Hg2Zn3Cd5S4Se6 (Cm)

Hg2Zn3Cd5S4Se6 was derived from HgZn4S2Se3 (R3m; itself made from ZnSe by substitution) by replacing 62.5% of the Zn by Cd in an ordered pattern.

Method
Structure relaxed by r2SCAN in the program VASP. Also run on that structure: the hybrid HSE06 (VASP).

Computing times, on virtual CPUs of a shared Intel Xeon server
Method | k-points | One run
r2SCAN (VASP) | 5×3×5 | not given
r2SCAN (GPAW) | 5×3×5 | 2 h on 8 CPUs
mBEEF (VASP) | 5×3×5 | not given
HSE06 (VASP) | 3×2×3 | not given
One run is the wall time to compute the 20-atom cell from scratch, at fixed geometry with those k-points, plus any analysis of its bands, orbitals and charges, which differs between methods.

Spin-orbit coupling is left out of the properties listed below, though the crystal holds Hg. The formation energy's elemental references include the S8 molecule.

Structure
The crystal is monoclinic (Cm). Its primitive cell in extended XYZ format, in Å:
20
Lattice="0 -4.1558 0 -0.0286 0 7.251 -17.0326 2.0779 -1.1409" pbc="T T T"
S -12.461 0 0.087
S -12.628 -2.078 3.662
S -9.531 -2.078 6.2
S -9.314 0 2.328
Cd -0.102 0 7.208
Cd -0.057 -2.078 3.659
Cd -10.096 -2.078 3.652
Cd -6.983 -2.078 6.071
Cd -3.565 -2.078 1.257
Zn -10.117 0 0.061
Zn -6.983 0 2.434
Zn -3.576 0 4.817
Se -16.12 -2.078 1.247
Se -16.055 0 4.913
Se -6.045 0 4.722
Se -6.195 -2.078 1.349
Se -2.71 0 -0.124
Se -2.715 -2.078 3.76
Hg -13.466 -2.078 1.235
Hg -13.382 0 4.947

Stability
At 0 K, the machine-learned potential PET-OMAD-S finds no imaginary vibration in a supercell of 40 atoms. Its r2SCAN energy of mixing from HgZn4S2Se3 and HgCd4S2Se3 in the R3m structure is +9 meV/atom.

Properties
Band gap (eV): r2SCAN gives 0.72, HSE06 gives 1.31
Formation energy (eV/atom): r2SCAN gives −0.670
Volume per atom (Å³): r2SCAN gives 25.67
Harmonic-mean electron mass (m_e): r2SCAN gives 0.092

In r2SCAN the gap is direct in this ordered cell; the valence edge is mainly Se p and S p. PBEsol in the program VASP disagrees on the band gap, giving 0.26 eV.